Relaxed structures from a DFT study of As on N's site in BN (P63/mmc)

They can include metastable forms and reference structures, such as a clean host or a free molecule. Learned potentials proposed many of the starting structures, and made any amorphous part.

A periodic cell (AsB48N47), relaxed in r2SCAN+rVV10:
96
Lattice="3.7508 -6.4965 6.5286 -7.5016 0 6.5286 -5.001 -8.662 0" pbc="T T T"
N -3.739 -7.948 1.225
B -5 -7.219 1.214
B -3.754 -5.052 1.412
B -1.253 -0.719 1.405
N -2.505 -5.778 1.486
N -2.498 -1.442 1.545
N -0.001 -1.439 1.481
B -1.256 -5.055 1.606
N -3.75 -3.613 1.552
N -1.252 -3.609 1.618
B -2.5 -2.887 1.583
B -0.002 -2.882 1.603
As -4.989 -7.211 3.859
N 1.244 -5.05 4.831
B -3.75 -12.274 4.894
N -2.491 -11.57 4.885
B -6.399 -8.022 4.859
B -3.593 -8.031 4.864
N 0.024 -7.218 4.949
B 0.004 -5.776 4.927
B -5.004 -5.604 4.876
N -5 -11.554 4.991
B -2.469 -10.142 5.01
N -8.766 -9.385 5.035
N -1.228 -9.397 4.983
B -1.205 -7.952 5.044
B -8.793 -7.941 5.019
B -7.519 -5.765 5.029
N -1.246 -5.053 5.016
B -1.249 -3.611 5.038
B -5.01 -1.44 4.971
B -7.523 -10.121 5.117
B -4.997 -10.117 5.057
N -6.273 -9.419 5.127
N -3.715 -9.436 5.096
N -7.557 -7.216 5.086
N -2.44 -7.226 5.122
B -2.489 -5.775 5.085
N -6.282 -5.007 5.108
B -6.272 -3.574 5.059
B -3.749 -3.585 5.134
N -5.008 -2.875 5.059
N -2.498 -2.889 5.116
N -3.73 -5.018 5.151
N -2.512 -14.444 7.741
N -1.249 -12.259 7.748
B -3.748 -13.72 7.942
B -2.494 -11.55 7.949
N -3.744 -12.275 8.016
B -11.249 -9.381 7.952
B -10.004 -7.224 7.955
N -10.006 -10.103 8.117
N -2.497 -10.111 8.105
B -1.248 -9.386 8.123
N -8.758 -7.94 8.118
B 0.002 -7.219 8.117
N 0.005 -5.775 8.095
N -6.247 -12.272 8.204
B -4.993 -11.554 8.153
B -7.5 -11.55 8.229
N -7.504 -10.106 8.223
N -4.998 -10.11 8.205
B -8.754 -9.383 8.155
B -6.25 -9.385 8.224
B -3.747 -9.388 8.182
N -6.254 -7.941 8.232
N -3.75 -7.944 8.227
N -1.247 -7.943 8.181
B -7.505 -7.22 8.187
B -5.001 -7.22 8.235
B -2.499 -7.22 8.211
N -7.507 -5.775 8.197
N -5.003 -5.775 8.236
N -2.498 -5.776 8.226
B -6.254 -5.052 8.216
B -3.751 -5.053 8.235
B -1.245 -5.054 8.184
N -6.255 -3.606 8.195
N -3.752 -3.607 8.234
B -5.004 -2.884 8.191
B -7.513 -14.44 11.35
N -8.758 -13.721 11.293
B -8.746 -12.283 11.347
N -4.998 -7.212 11.331
B -5.009 -5.772 11.32
N -6.272 -13.714 11.412
B -6.256 -12.273 11.402
N -7.499 -11.554 11.356
B -7.489 -10.114 11.417
B -5.002 -10.101 11.443
N -6.246 -9.382 11.404
B -6.237 -7.939 11.399
B -3.754 -7.93 11.383
N -2.503 -7.218 11.379
N -5.009 -11.544 11.47
N -3.763 -9.365 11.477

A periodic cell (AsB48N47, charge +2), relaxed in r2SCAN+rVV10:
96
Lattice="3.7508 -6.4965 6.5286 -7.5016 0 6.5286 -5.001 -8.662 0" pbc="T T T"
B -5.003 -7.211 1.352
B -3.742 -9.409 1.539
N -3.741 -7.946 1.454
B -2.475 -7.213 1.523
N -2.503 -5.776 1.544
B -3.737 -5.036 1.481
B -1.257 -0.745 1.515
B -1.244 -5.052 1.621
N -3.751 -3.608 1.572
N -1.252 -3.61 1.636
B -2.499 -2.889 1.606
B 0.002 -2.896 1.635
N -2.502 -1.445 1.595
N 0 -1.443 1.564
As -4.99 -7.231 3.689
B -5.005 -5.499 4.539
B -6.482 -8.073 4.572
B -3.516 -8.077 4.59
N -7.568 -7.219 4.835
B -7.529 -5.759 4.829
N -6.284 -4.993 4.818
B -3.744 -12.28 4.949
B -4.999 -10.131 4.894
N -6.28 -9.426 4.895
N -3.713 -9.44 4.872
N -2.435 -7.225 4.87
B -2.479 -5.766 4.886
N 1.25 -5.053 4.939
N -3.73 -5.008 4.871
N -4.998 -11.556 4.97
N -2.487 -11.574 4.968
B -2.459 -10.15 4.975
N -1.231 -9.395 4.987
B -1.191 -7.954 4.983
B -8.806 -7.948 4.99
N 0.028 -7.218 4.979
B 0.01 -5.779 4.956
N -1.245 -5.054 4.972
B -6.274 -3.556 4.985
B -1.25 -3.611 5.02
B -5.014 -1.437 5.039
B -7.529 -10.129 5.07
N -8.765 -9.386 5.062
B -3.747 -3.575 5.062
N -5.006 -2.875 5.057
N -2.498 -2.891 5.121
N -1.25 -12.256 7.905
N -2.512 -14.443 7.957
B -3.776 -13.71 8.036
B -2.514 -11.531 8.004
N -3.749 -12.272 8.064
N -2.501 -10.103 8.095
B -1.25 -9.38 8.12
N -8.749 -7.942 8.143
B -0.004 -7.221 8.142
N -0.002 -5.776 8.134
N -6.249 -12.273 8.212
B -7.502 -11.553 8.231
B -5.006 -11.547 8.158
N -10 -10.107 8.167
N -7.501 -10.107 8.218
N -4.999 -10.106 8.178
B -8.746 -9.388 8.178
B -6.25 -9.383 8.208
B -3.752 -9.378 8.161
N -6.25 -7.942 8.205
N -3.751 -7.94 8.2
N -1.25 -7.941 8.17
B -7.493 -7.22 8.183
B -5 -7.217 8.218
B -2.504 -7.217 8.201
N -7.503 -5.776 8.187
N -5.002 -5.775 8.232
N -2.501 -5.776 8.221
B -6.249 -5.055 8.218
B -3.751 -5.054 8.236
B -1.257 -5.054 8.194
N -6.252 -3.609 8.209
N -3.751 -3.61 8.238
B -4.998 -2.894 8.211
N -5.009 -11.544 11.438
B -7.513 -14.443 11.502
N -8.756 -13.722 11.522
N -6.276 -13.712 11.511
B -8.741 -12.283 11.485
B -6.26 -12.272 11.46
N -7.499 -11.552 11.466
B -7.487 -10.112 11.475
B -5.005 -10.096 11.461
N -6.247 -9.383 11.463
N -3.766 -9.362 11.506
B -6.233 -7.942 11.472
B -3.756 -7.927 11.486
N -4.997 -7.212 11.46
N -2.506 -7.216 11.513
B -5.008 -5.777 11.469

A periodic cell (AsB48N47, charge -2), relaxed in r2SCAN+rVV10:
96
Lattice="3.7508 -6.4965 6.5286 -7.5016 0 6.5286 -5.001 -8.662 0" pbc="T T T"
N -6.257 -7.938 1.524
N -3.747 -7.942 1.533
N -5 -5.772 1.528
B -3.748 -5.057 1.549
N -3.749 -3.61 1.549
B -2.498 -2.89 1.546
N -2.5 -1.445 1.537
N 0 -1.444 1.536
B -1.25 -0.717 1.537
B -3.75 -9.381 1.565
B -5.001 -7.218 1.576
B -2.499 -7.222 1.6
N -2.493 -5.776 1.558
B -1.236 -5.063 1.623
N -1.246 -3.614 1.571
B 0.004 -2.887 1.599
N -6.246 -9.401 4.605
N -7.524 -7.201 4.627
N -3.732 -5.044 4.636
B -7.489 -10.103 4.668
B -4.995 -10.111 4.684
N -8.75 -9.381 4.745
N -3.741 -9.405 4.672
B -8.748 -7.929 4.73
N -2.477 -7.21 4.695
B -7.515 -5.764 4.706
B -2.492 -5.772 4.715
N -6.276 -5.035 4.657
B -3.745 -3.615 4.687
N -2.492 -2.889 4.686
N -4.993 -11.559 4.77
B -2.504 -10.109 4.777
N -1.249 -9.381 4.847
B -6.256 -7.937 4.82
B -1.248 -7.928 4.809
B -5.005 -5.766 4.848
N -1.238 -5.048 4.8
B -6.258 -3.612 4.763
B -1.243 -3.61 4.755
N -5 -2.883 4.765
B -4.993 -1.444 4.822
B -3.749 -12.275 4.862
N -2.497 -11.556 4.851
B -3.742 -7.946 4.879
N 0.006 -7.211 4.916
B 0.003 -5.77 4.898
N 1.255 -5.054 4.953
As -5.015 -7.223 6.178
B -3.755 -13.713 8.086
N -3.753 -12.266 8.095
B -2.497 -11.547 8.121
N -10.001 -10.105 8.134
B -0.003 -7.22 8.119
N -0.008 -5.775 8.105
N -6.253 -12.269 8.179
B -7.505 -11.548 8.23
B -5.001 -11.538 8.177
N -2.496 -10.107 8.2
B -8.751 -9.384 8.21
B -1.249 -9.384 8.161
N -8.755 -7.944 8.226
N -1.246 -7.941 8.21
B -1.262 -5.056 8.181
N -6.252 -3.604 8.235
B -5.001 -2.885 8.214
N -7.504 -10.109 8.273
N -5.001 -10.099 8.304
B -5.004 -7.219 8.282
N -7.493 -5.781 8.296
N -2.507 -5.778 8.308
N -3.751 -3.605 8.274
B -6.261 -9.371 8.402
B -3.738 -9.374 8.367
B -7.497 -7.236 8.384
B -2.505 -7.234 8.372
B -3.767 -5.05 8.401
B -6.236 -5.048 8.386
N -6.282 -7.958 8.597
N -3.718 -7.959 8.571
N -5.002 -5.739 8.593
N -6.254 -13.709 11.371
B -8.752 -12.272 11.447
B -6.256 -12.266 11.397
N -7.506 -11.544 11.444
N -5.018 -11.538 11.355
B -7.507 -10.098 11.442
B -5.005 -10.1 11.428
N -3.754 -9.38 11.418
B -7.497 -14.436 11.453
N -8.746 -13.714 11.499
N -6.254 -9.379 11.488
B -6.248 -7.934 11.475
B -3.748 -7.939 11.458
N -4.996 -7.216 11.523
N -2.494 -7.216 11.454
B -4.997 -5.775 11.496

A periodic cell (AsB48N47, charge -1, atomic moments summing to 0.5 μB), relaxed in r2SCAN+rVV10:
96
Lattice="3.7508 -6.4965 6.5286 -7.5016 0 6.5286 -5.001 -8.662 0" pbc="T T T"
N -6.255 -7.939 1.531
N -3.75 -7.94 1.549
N -5 -5.774 1.539
N -2.501 -1.445 1.541
N 0 -1.444 1.549
B -1.25 -0.719 1.54
B -3.75 -9.383 1.574
B -5.002 -7.218 1.55
B -2.498 -7.221 1.606
N -2.495 -5.777 1.571
B -3.748 -5.055 1.555
B -1.239 -5.061 1.624
N -3.749 -3.61 1.555
N -1.246 -3.614 1.575
B -2.497 -2.89 1.55
B 0.003 -2.888 1.602
N -6.259 -9.409 4.641
B -7.505 -10.113 4.656
B -4.996 -10.115 4.712
N -8.757 -9.382 4.723
N -3.727 -9.421 4.705
B -8.775 -7.934 4.72
N -7.544 -7.207 4.66
N -2.456 -7.215 4.73
B -7.517 -5.763 4.736
B -2.488 -5.77 4.746
N -6.28 -5.015 4.692
N -3.731 -5.028 4.678
B -3.744 -3.597 4.677
B -1.244 -3.61 4.747
N -5.002 -2.877 4.748
N -2.494 -2.888 4.668
N -4.994 -11.558 4.77
N -2.49 -11.564 4.843
B -2.484 -10.126 4.774
N -1.238 -9.387 4.835
B -1.223 -7.938 4.808
N -1.238 -5.049 4.799
B -6.266 -3.586 4.758
B -5 -1.44 4.804
B -3.746 -12.275 4.856
B -6.353 -7.992 4.909
N 0.017 -7.214 4.909
B 0.006 -5.772 4.892
B -5.006 -5.656 4.94
N 1.253 -5.051 4.944
B -3.648 -8 4.961
As -5.017 -7.222 6.073
B -3.755 -13.712 8.084
N -3.753 -12.266 8.1
B -2.499 -11.547 8.12
N -10.002 -10.106 8.145
B -0.003 -7.219 8.113
N -0.006 -5.774 8.102
N -6.253 -12.27 8.167
B -7.504 -11.548 8.217
B -5.002 -11.539 8.17
N -2.498 -10.107 8.197
B -8.752 -9.384 8.21
B -1.249 -9.384 8.157
N -8.753 -7.942 8.227
N -1.248 -7.941 8.196
B -1.26 -5.055 8.169
N -6.252 -3.606 8.23
B -5.001 -2.886 8.212
N -7.504 -10.108 8.259
N -5.001 -10.099 8.289
N -7.494 -5.78 8.286
N -2.507 -5.778 8.287
N -3.751 -3.607 8.26
B -6.259 -9.376 8.382
B -3.741 -9.377 8.352
B -7.499 -7.231 8.372
B -5.002 -7.219 8.356
B -2.502 -7.23 8.352
B -6.24 -5.049 8.372
B -3.762 -5.05 8.381
N -3.724 -7.955 8.543
N -6.276 -7.956 8.567
N -5.001 -5.746 8.563
B -7.506 -14.437 11.441
N -6.266 -13.71 11.357
B -8.746 -12.277 11.438
B -6.256 -12.268 11.389
N -7.501 -11.547 11.435
N -5.014 -11.539 11.354
B -7.497 -10.104 11.433
B -5.004 -10.099 11.422
N -3.759 -9.369 11.409
N -2.496 -7.215 11.442
N -8.75 -13.716 11.493
N -6.25 -9.381 11.48
B -6.241 -7.937 11.476
B -3.75 -7.931 11.457
N -4.996 -7.213 11.525
B -5 -5.773 11.494

A periodic cell (AsB48N47, charge +1, atomic moments summing to 0.7 μB), relaxed in r2SCAN+rVV10:
96
Lattice="3.7508 -6.4965 6.5286 -7.5016 0 6.5286 -5.001 -8.662 0" pbc="T T T"
N -3.739 -7.948 1.339
B -5 -7.217 1.297
B -3.744 -9.395 1.48
B -2.488 -7.219 1.472
N -2.503 -5.777 1.515
B -3.745 -5.045 1.451
N 0 -1.441 1.524
B -1.255 -0.732 1.461
B -1.25 -5.053 1.614
N -3.751 -3.61 1.56
N -1.252 -3.61 1.628
B -2.5 -2.889 1.593
B 0 -2.889 1.621
N -2.5 -1.445 1.566
As -4.982 -7.212 3.783
B -6.454 -8.057 4.699
B -3.539 -8.063 4.713
B -5.004 -5.535 4.706
B -3.746 -12.279 4.922
N -2.488 -11.574 4.925
N -7.563 -7.218 4.949
B -7.523 -5.762 4.922
B 0.008 -5.778 4.945
N 1.248 -5.053 4.886
N -4.998 -11.557 4.983
B -4.997 -10.126 4.968
B -2.46 -10.149 4.99
N -6.277 -9.425 5.001
N -3.713 -9.44 4.975
N -1.227 -9.398 4.984
B -1.194 -7.955 5.015
B -8.804 -7.946 5.003
N -2.437 -7.225 4.993
N 0.027 -7.218 4.965
B -2.483 -5.77 4.988
N -1.244 -5.053 5.001
N -6.284 -4.998 4.964
N -3.73 -5.012 5.018
B -6.275 -3.56 5.028
B -1.249 -3.611 5.036
B -5.016 -1.436 5.011
B -7.53 -10.126 5.097
N -8.769 -9.386 5.054
B -3.749 -3.576 5.109
N -5.008 -2.872 5.069
N -2.498 -2.889 5.129
N -1.25 -12.258 7.843
N -2.512 -14.444 7.856
B -3.762 -13.715 7.993
N -3.748 -12.274 8.046
B -2.505 -11.541 7.983
N -10.003 -10.106 8.14
N -2.5 -10.106 8.098
B -1.25 -9.383 8.119
N -8.752 -7.941 8.124
B -0.001 -7.22 8.127
N 0 -5.775 8.114
N -6.249 -12.272 8.211
B -7.501 -11.55 8.232
B -5.001 -11.55 8.159
N -7.502 -10.106 8.221
N -5 -10.108 8.191
B -8.75 -9.386 8.165
B -6.251 -9.384 8.217
B -3.751 -9.383 8.171
N -6.252 -7.941 8.219
N -3.75 -7.942 8.212
N -1.249 -7.942 8.171
B -7.499 -7.219 8.184
B -5.001 -7.219 8.228
B -2.501 -7.219 8.204
N -7.504 -5.775 8.19
N -5.002 -5.775 8.236
N -2.5 -5.776 8.222
B -6.251 -5.053 8.218
B -3.751 -5.054 8.238
B -1.251 -5.053 8.19
N -6.254 -3.608 8.204
N -3.751 -3.61 8.239
B -5.001 -2.889 8.203
B -7.516 -14.44 11.419
N -8.758 -13.721 11.389
B -8.742 -12.284 11.407
B -6.258 -12.273 11.427
N -7.498 -11.554 11.406
B -7.486 -10.115 11.444
N -6.246 -9.383 11.433
B -6.236 -7.942 11.435
B -3.758 -7.926 11.435
N -5 -7.212 11.393
N -2.507 -7.215 11.446
B -5.007 -5.774 11.388
N -6.277 -13.714 11.458
N -5.008 -11.545 11.451
B -5.004 -10.099 11.451
N -3.767 -9.361 11.494

A periodic cell (AsB48N47, charge +1, atomic moments summing to 0.7 μB), relaxed in r2SCAN+rVV10:
96
Lattice="3.7508 -6.4965 6.5286 -7.5016 0 6.5286 -5.001 -8.662 0" pbc="T T T"
B -4.974 -7.255 1.196
N -3.715 -7.982 1.263
B -3.723 -5.085 1.41
B -1.226 -0.757 1.417
N -2.477 -5.812 1.488
N -3.724 -3.648 1.547
N 0.028 -1.474 1.489
B -1.228 -5.087 1.606
N -1.224 -3.643 1.613
B -2.473 -2.923 1.582
B 0.026 -2.918 1.606
N -2.47 -1.478 1.554
As -4.968 -7.181 3.839
B -6.43 -8.021 4.79
B -3.77 -12.263 4.899
N -2.521 -11.542 4.867
N 1.229 -5.039 4.853
N -5.019 -11.536 4.992
B -5.038 -10.106 5.034
B -2.496 -10.115 4.975
N -8.8 -9.389 5.009
N -6.305 -9.41 5.049
N -1.26 -9.375 4.969
B -8.828 -7.948 4.981
N -7.585 -7.224 5.005
N 0.004 -7.206 4.959
B -7.553 -5.78 4.998
B -0.006 -5.763 4.964
B -6.286 -3.584 5.022
B -5.043 -1.442 4.964
B -7.557 -10.114 5.083
N -3.763 -9.39 5.089
B -3.598 -7.978 5.059
B -1.216 -7.936 5.08
B -4.982 -5.61 5.072
N -6.291 -5.044 5.107
N -1.249 -5.035 5.09
B -1.265 -3.593 5.069
N -5.029 -2.886 5.056
N -2.519 -2.881 5.132
B -2.475 -5.745 5.236
B -3.766 -3.574 5.179
N -2.449 -7.197 5.27
N -3.731 -5.015 5.308
N -2.48 -14.477 7.773
N -1.224 -12.297 7.761
B -2.473 -11.581 7.946
B -3.724 -13.755 7.959
N -3.717 -12.311 8.023
B -11.221 -9.422 7.966
B -9.97 -7.256 7.967
N -9.978 -10.138 8.126
N -2.471 -10.145 8.101
B -1.22 -9.42 8.129
N -8.727 -7.973 8.121
B 0.031 -7.254 8.139
N 0.033 -5.81 8.125
N -6.218 -12.306 8.226
B -7.471 -11.583 8.249
B -4.966 -11.588 8.161
N -7.476 -10.139 8.228
N -4.971 -10.144 8.201
B -8.725 -9.417 8.16
B -6.222 -9.419 8.226
B -3.721 -9.422 8.19
N -6.226 -7.976 8.231
N -3.722 -7.977 8.237
N -1.219 -7.978 8.204
B -7.475 -7.25 8.191
B -2.469 -7.255 8.245
N -7.479 -5.806 8.199
B -6.226 -5.086 8.233
B -1.216 -5.087 8.218
N -6.227 -3.64 8.203
B -4.975 -2.92 8.208
B -4.975 -7.254 8.251
N -4.973 -5.809 8.255
N -2.468 -5.81 8.266
B -3.721 -5.086 8.273
N -3.723 -3.64 8.263
N -8.784 -13.708 11.31
B -8.773 -12.267 11.346
N -5.02 -7.212 11.337
B -5.027 -5.769 11.334
B -7.544 -14.436 11.356
N -6.302 -13.712 11.41
B -6.284 -12.272 11.394
N -7.525 -11.542 11.357
N -5.03 -11.548 11.449
B -7.515 -10.104 11.41
B -5.026 -10.103 11.422
N -6.269 -9.379 11.4
N -3.778 -9.38 11.437
B -6.258 -7.936 11.4
B -3.778 -7.936 11.376
N -2.532 -7.219 11.384

A periodic cell (AsB100N99), relaxed in r2SCAN+rVV10:
200
Lattice="12.5026 0 0 6.2513 10.8276 0 0 0 13.0573" pbc="T T T"
N 1.262 0.715 1.193
N 11.241 0.716 1.191
B 12.503 1.444 1.179
N 12.502 2.901 1.191
B 2.499 1.44 1.386
B 10.002 1.44 1.383
B 11.256 3.611 1.384
B 13.748 3.61 1.382
B 7.505 10.108 1.385
B 17.5 10.109 1.379
N 3.746 0.723 1.549
N 8.755 0.723 1.541
N 2.496 2.885 1.456
N 10.006 2.885 1.457
N 11.253 5.049 1.543
N 13.751 5.049 1.539
N 6.251 9.389 1.452
N 8.749 9.387 1.548
N 16.255 9.387 1.533
B 4.998 1.443 1.624
B 7.504 1.443 1.621
N 4.998 2.887 1.637
N 7.504 2.887 1.638
B 3.745 3.606 1.585
B 8.757 3.606 1.588
N 3.748 5.051 1.628
N 8.753 5.051 1.638
B 4.999 5.775 1.649
B 10.004 5.773 1.622
B 12.502 5.773 1.575
B 15 5.773 1.61
N 5.001 7.221 1.625
N 7.5 7.221 1.635
N 12.502 7.217 1.65
N 15.003 7.218 1.644
B 6.251 7.946 1.581
B 8.75 7.943 1.623
B 13.752 7.94 1.649
B 16.253 7.943 1.607
N 13.754 9.385 1.648
B 10 10.107 1.583
B 15.004 10.106 1.572
N 6.251 0.723 1.659
B 6.251 3.608 1.656
N 6.251 5.053 1.665
B 7.502 5.775 1.656
N 10.001 7.218 1.661
B 11.251 7.94 1.658
N 11.251 9.385 1.657
B 12.502 10.106 1.657
As 12.509 1.45 3.805
B 1.388 0.641 4.864
B 11.112 0.642 4.856
B 12.501 3.05 4.866
B 6.249 5.053 4.949
B 6.249 0.719 4.991
N 5.012 1.445 5.014
N 7.486 1.446 5.009
B 5.004 2.888 4.995
B 7.495 2.888 4.986
N 3.755 3.612 5.027
N 6.249 3.611 4.953
N 8.744 3.612 5.007
B 3.752 5.056 5.008
B 8.746 5.056 4.989
N 5 5.774 4.964
N 7.497 5.773 4.951
N 9.991 5.785 5.017
N 15.009 5.785 5.041
B 4.997 7.214 4.997
B 7.501 7.213 4.989
B 10.002 7.219 4.995
B 12.5 7.224 4.999
B 14.998 7.22 5.012
N 6.249 7.933 5.011
N 8.755 7.927 5.011
N 11.251 7.941 4.976
N 13.749 7.941 4.988
N 16.246 7.927 5.027
B 11.256 9.38 4.986
B 13.745 9.381 4.991
N 10.012 10.099 5.042
N 12.5 10.104 4.971
N 14.989 10.099 5.045
B 3.78 0.716 5.082
B 8.717 0.717 5.074
N 2.543 1.442 5.121
N 9.954 1.441 5.107
B 2.51 2.894 5.079
B 9.988 2.894 5.062
N 13.771 3.649 5.127
N 11.228 3.651 5.114
B 11.238 5.084 5.087
B 13.762 5.083 5.102
N 12.5 5.789 5.061
B 6.249 9.37 5.063
B 8.771 9.358 5.076
B 16.23 9.358 5.085
N 7.524 10.066 5.11
N 17.476 10.067 5.108
N 1.249 0.721 8.195
N 3.75 0.72 8.216
N 6.25 0.721 8.22
N 8.75 0.72 8.209
N 11.251 0.721 8.191
B 2.498 1.442 8.204
B 5 1.442 8.219
B 7.5 1.442 8.214
B 10.001 1.442 8.197
B 12.501 1.443 8.193
N 2.499 2.886 8.206
N 5 2.886 8.213
N 7.5 2.886 8.21
N 10.001 2.886 8.201
N 12.501 2.886 8.197
B 3.749 3.608 8.213
B 6.25 3.608 8.211
B 8.751 3.608 8.209
B 11.252 3.608 8.202
B 13.751 3.608 8.205
N 3.749 5.052 8.214
N 6.25 5.052 8.207
N 8.751 5.052 8.211
N 11.251 5.053 8.216
N 13.751 5.053 8.218
B 4.999 5.774 8.211
B 7.5 5.774 8.21
B 10.001 5.774 8.219
B 12.501 5.774 8.222
B 15.001 5.774 8.219
N 5 7.217 8.209
N 7.5 7.217 8.209
N 10.001 7.217 8.223
N 12.501 7.218 8.227
N 15.001 7.218 8.22
B 6.25 7.939 8.207
B 8.751 7.939 8.216
B 11.251 7.939 8.227
B 13.751 7.939 8.225
B 16.251 7.939 8.214
N 6.25 9.383 8.198
N 8.751 9.383 8.213
N 11.251 9.383 8.227
N 13.751 9.383 8.223
N 16.251 9.383 8.208
B 7.5 10.105 8.199
B 10.001 10.104 8.221
B 12.501 10.104 8.225
B 15.001 10.104 8.214
B 17.502 10.105 8.196
B 1.254 0.718 11.317
B 11.255 0.718 11.31
N 2.504 1.441 11.342
N 10.003 1.441 11.331
N 12.505 1.44 11.284
B 12.505 2.884 11.317
N 11.254 3.606 11.339
N 13.756 3.607 11.336
B 6.254 9.381 11.349
N 7.505 10.101 11.337
N 17.506 10.101 11.326
B 3.753 0.719 11.403
B 6.254 0.719 11.444
B 8.755 0.718 11.388
N 5.004 1.44 11.435
N 7.505 1.44 11.426
B 2.503 2.884 11.356
B 5.004 2.885 11.426
B 7.505 2.884 11.425
B 10.004 2.884 11.355
N 3.753 3.606 11.402
N 6.254 3.606 11.44
N 8.754 3.606 11.406
B 3.753 5.049 11.417
B 6.253 5.049 11.437
B 8.753 5.049 11.428
B 11.254 5.048 11.4
B 13.755 5.049 11.389
N 5.003 5.771 11.431
N 7.503 5.771 11.44
N 10.004 5.771 11.434
N 12.504 5.771 11.418
N 15.005 5.771 11.418
B 5.003 7.215 11.412
B 7.502 7.215 11.423
B 10.003 7.215 11.448
B 12.504 7.214 11.45
B 15.005 7.215 11.431
N 6.253 7.938 11.395
N 8.753 7.937 11.433
N 16.255 7.937 11.412
B 8.755 9.381 11.4
B 13.756 9.381 11.444
B 16.257 9.38 11.379
N 10.005 10.103 11.428
N 15.006 10.102 11.406
N 11.254 7.937 11.464
N 13.755 7.936 11.45
B 11.255 9.381 11.457
N 12.506 10.102 11.46
